W3ReO12 (P4/mmm)

This crystal was built from W3MoO12 (P4/mmm; itself made from WO3 by substitution) by replacing Mo by Re.

Method
PBEsol: plane-wave DFT (VASP), gave the structure
SevenNet-l3i5: machine-learned potential, relaxed for itself

Computing times, on virtual CPUs of a shared server
Method | k-points | One run
PBEsol (VASP) | 4×4×9 | 2.7 min on 2 CPUs
LAK (VASP) | 4×4×9 | 2.8 min on 6 CPUs
SevenNet-l3i5 | n/a | 1.1 s on 1 CPU
One run is the wall time to compute the 16-atom cell from scratch, at fixed geometry with those k-points, plus any analysis of its bands, orbitals and charges, which differs between methods.

The density of states is a broadened average over interpolated bands, and can be 20% or more from the value at the Fermi level itself. The orbitals' densities at the program's own Fermi level add up to more than the PBEsol density of states. Two such values in three are over 10% too low, and some by half.

Properties
Method | Formation energy (eV/atom) | Volume per atom (Å³) | Bulk modulus (GPa) | Density of states within 0.4 eV of E_F (states/eV per atom)
PBEsol | −2.055 | 13.70 | n/a | 0.12
SevenNet-l3i5 | n/a | 14.22 | 225 | n/a

It has no band gap in PBEsol, and the states at the Fermi level are mainly W d, Re d and O p.

Experiment
A sample of this composition has been made, with a cell that fits Pm-3m (quoted by Helbig et al., 2005).

Stability
At 0 K, SevenNet-l3i5 finds it unstable, with imaginary vibration at the zone centre (down to 43i cm⁻¹).

Structure
The crystal is tetragonal (P4/mmm). Its primitive cell in POSCAR format:
W3ReO12
1.0
7.5973 0 0
0 0 -7.5973
0 3.7968 0
O Re W
12 1 3
Direct
0 0.2471 0
0 0.5 0.5
0.7506 0.5 0
0 0.7529 0
0 0 0.5
0.7529 0 0
0.5 0.2494 0
0.5 0.5 0.5
0.2494 0.5 0
0.5 0.7506 0
0.5 0 0.5
0.2471 0 0
0 0 0
0 0.5 0
0.5 0.5 0
0.5 0 0